Relaxed structures: CBiO3

Sheets with different numbers of (0001) layers were taken from layered CBiO3, stacked as in the bulk. Indices refer to the conventional cell of the ordered crystal (R-3m). Each sheet stands free in vacuum, and its atoms and in-plane lattice relaxed.

CBiO3 (R-3m), relaxed in HSE06+D3 (VASP):
{"group": "R-3m", "cell": {"a": 5.049, "c": 18.82}, "sites": [["Bi", "6c", 0, 0, 0.0824], ["C", "6c", 0, 0, 0.4139], ["O", "18h", 0.0405, 0.5203, 0.0809]]}

CBiO3 (R-3m), relaxed in rVV10 (our DFT code):
{"group": "R-3m", "cell": {"a": 5.13, "c": 18.335}, "sites": [["Bi", "6c", 0, 0, 0.0857], ["C", "6c", 0, 0, 0.4158], ["O", "18h", 0.0413, 0.5206, 0.0828]]}

CBiO3 (R-3m), relaxed in r2SCAN+D3(BJ) (our DFT code):
{"group": "R-3m", "cell": {"a": 5.054, "c": 18.248}, "sites": [["Bi", "6c", 0, 0, 0.0849], ["C", "6c", 0, 0, 0.4151], ["O", "18h", 0.0404, 0.5202, 0.0821]]}

CBiO3 (R-3m), relaxed in LDA (CP2K):
{"group": "R-3m", "cell": {"a": 5.036, "c": 17.718}, "sites": [["Bi", "6c", 0, 0, 0.0862], ["C", "6c", 0, 0, 0.416], ["O", "18h", 0.0391, 0.5196, 0.0831]]}

A sheet of CBiO3 (R-3m), 1 layer, relaxed in HSE06+D3 (VASP):
10
Lattice="5.0358 -0.0002 0 -2.5177 4.3612 0 0 0 16.1429" pbc="T T F"
Bi 0 0 6.522
O 2.518 0.174 6.545
C 2.518 1.454 6.55
O 1.409 2.094 6.545
O 3.627 2.094 6.545
Bi 0 0 9.621
O -1.108 2.267 9.598
O 1.109 2.267 9.598
C 0 2.907 9.593
O 0 4.187 9.598

A sheet of CBiO3 (R-3m), 1 layer, relaxed in rVV10 (our DFT code):
10
Lattice="5.1114 -0.0002 0 -2.5555 4.4267 0 0 0 16.1429" pbc="T T F"
Bi 0 0 6.507
O 2.556 0.179 6.539
C 2.556 1.475 6.544
O 1.433 2.124 6.539
O 3.678 2.124 6.539
Bi 0 0 9.635
O -1.123 2.303 9.604
O 1.123 2.303 9.604
C 0 2.951 9.599
O 0 4.247 9.604

A sheet of CBiO3 (R-3m), 1 layer, relaxed in r2SCAN+D3(BJ) (our DFT code):
10
Lattice="5.0361 -0.0002 0 -2.5179 4.3615 0 0 0 16.1429" pbc="T T F"
Bi 0 0 6.528
O 2.518 0.172 6.572
C 2.518 1.454 6.578
O 1.408 2.095 6.572
O 3.628 2.094 6.572
Bi 0 0 9.615
O -1.11 2.267 9.571
O 1.11 2.267 9.571
C 0 2.908 9.565
O 0 4.189 9.571

A sheet of CBiO3 (R-3m), 1 layer, relaxed in LDA (CP2K):
10
Lattice="5.0137 -0.0002 0 -2.5067 4.3421 0 0 0 16.1429" pbc="T T F"
Bi 0 0 6.558
O 2.507 0.165 6.609
C 2.507 1.447 6.615
O 1.396 2.088 6.609
O 3.617 2.088 6.609
O -1.11 2.254 9.534
O 1.11 2.254 9.534
C 0 2.895 9.527
O 0 4.177 9.534
Bi 0 0 9.585

A sheet of CBiO3 (R-3m), 2 layers, relaxed in HSE06+D3 (VASP):
20
Lattice="5.0418 -0.0002 0 -2.5207 4.3664 0 0 0 22.255" pbc="T T F"
Bi 0 0 6.409
O 2.521 0.175 6.441
C 2.521 1.455 6.444
O 1.412 2.096 6.441
O 3.629 2.095 6.441
Bi 0 0 9.512
O -1.109 2.271 9.501
O 1.109 2.271 9.501
C 0 2.911 9.495
O 0 4.191 9.501
Bi 2.521 1.455 12.743
O 0 1.631 12.754
C 0 2.911 12.76
O -1.109 3.551 12.754
O 1.109 3.551 12.754
C 0 0 15.811
O 0 1.28 15.814
Bi 2.521 1.455 15.846
O -1.412 3.726 15.814
O 1.412 3.726 15.814

A sheet of CBiO3 (R-3m), 2 layers, relaxed in rVV10 (our DFT code):
20
Lattice="5.1203 -0.0002 0 -2.56 4.4344 0 0 0 22.255" pbc="T T F"
Bi 0 0 6.499
O 2.56 0.181 6.542
C 2.56 1.478 6.547
O 1.437 2.126 6.542
O 3.683 2.126 6.542
Bi 0 0 9.634
O -1.123 2.308 9.593
O 1.123 2.308 9.593
C 0 2.956 9.585
O 0 4.253 9.593
Bi 2.56 1.478 12.621
O 0 1.659 12.662
C 0 2.956 12.67
O -1.123 3.605 12.662
O 1.123 3.605 12.662
C 0 0 15.708
O 0 1.297 15.713
O -1.437 3.786 15.713
O 1.437 3.786 15.713
Bi 2.56 1.478 15.756

A sheet of CBiO3 (R-3m), 2 layers, relaxed in r2SCAN+D3(BJ) (our DFT code):
20
Lattice="5.0452 -0.0002 0 -2.5224 4.3693 0 0 0 22.255" pbc="T T F"
Bi 0 0 6.53
O 2.522 0.175 6.587
C 2.523 1.456 6.592
O 1.412 2.097 6.587
O 3.633 2.097 6.587
Bi 0 0 9.625
O -1.11 2.272 9.587
O 1.11 2.272 9.587
C 0 2.913 9.58
O 0 4.195 9.587
Bi 2.523 1.456 12.63
O 0 1.631 12.668
C 0 2.913 12.675
O -1.11 3.554 12.668
O 1.11 3.554 12.668
C 0 0 15.663
O 0 1.282 15.668
Bi 2.523 1.456 15.725
O -1.412 3.728 15.668
O 1.412 3.728 15.668

A sheet of CBiO3 (R-3m), 2 layers, relaxed in LDA (CP2K):
20
Lattice="5.025 -0.0002 0 -2.5123 4.3519 0 0 0 22.255" pbc="T T F"
Bi 0 0 6.659
O 2.512 0.168 6.711
C 2.512 1.451 6.717
O 1.402 2.092 6.711
O 3.623 2.092 6.711
C 0 2.901 9.643
Bi 0 0 9.701
O -1.111 2.26 9.651
O 1.111 2.26 9.651
O 0 4.184 9.651
Bi 2.512 1.451 12.554
O 0 1.618 12.604
C 0 2.901 12.612
O -1.111 3.543 12.604
O 1.111 3.543 12.604
C 0 0 15.538
O 0 1.283 15.544
O -1.402 3.711 15.544
O 1.402 3.711 15.544
Bi 2.512 1.451 15.596
